Crystal record: Rh3Ag (P4/mmm)

This crystal was built from Ru3Ag (P4/mmm; itself made from CuAl3 by substitution) by replacing Ru by Rh.

Method
We optimised the atoms and lattice with plane-wave PBEsol, keeping the symmetry. For comparison we relaxed it with the machine-learned potential MACE-MPA-0.

Computing times, on virtual CPUs of a shared Intel Xeon (Granite Rapids) server
Method | k-points | One run
PBEsol | 14×14×5 | 40 s on 1 CPU
r2SCAN | 14×14×5 | 45 s on 1 CPU
MACE-MPA-0 | n/a | under 1 s on 1 CPU
One run is the wall time to compute the 4-atom cell from scratch, at fixed geometry with those k-points, plus any analysis of its bands, orbitals and charges, which differs between methods.

The plasma energy is the unscreened one, from the bands' slopes on the Fermi surface, which was sampled on a fine grid of its own, and not on the k-mesh. It is not the plasmon's energy, which is shifted by transitions between bands. Among metals that have been measured, Drude fits to optical data mostly come within 10% of such values for simple and noble metals. They are up to about 40% lower for transition metals and their compounds, and lower still for strongly correlated ones. The mean over directions is a root mean square. The resistivity is only the part that phonons cause in a perfect, ordered crystal, by the Boltzmann equation with harmonic phonons and no thermal expansion. In tests, half of 39 compounds measured 1.2 to 2 times PBEsol's, in part from their defects. A third measured more, carbides often several times as much, and a few somewhat less. The mean over directions is the inverse of the mean conductivity, and is near a polycrystal's value.

Properties
Method | Formation energy (eV/atom) | Volume per atom (Å³) | Resistivity from phonons at 300 K (mean over directions), in μΩ cm | Drude plasma energy (mean over directions), in eV
PBEsol | 0.137 | 14.28 | 7.08 | 6.44
MACE-MPA-0 | 0.149 | 15.04 | n/a | n/a

It has no band gap in PBEsol, and the states at the Fermi level are mainly Rh d.

Stability
At 0 K, PBEsol finds no imaginary vibration in a supercell of 128 atoms. In PBEsol it is unstable against its elements.

Structure
data_Rh3Ag
_symmetry_space_group_name_H-M 'P4/mmm'
_symmetry_Int_Tables_number 123
_cell_length_a 2.705
_cell_length_b 2.705
_cell_length_c 7.809
_cell_angle_alpha 90
_cell_angle_beta 90
_cell_angle_gamma 90
loop_
_atom_site_label
_atom_site_fract_x
_atom_site_fract_y
_atom_site_fract_z
Rh1 0 0 0.5
Rh2 0.5 0.5 0.2677
Ag1 0 0 0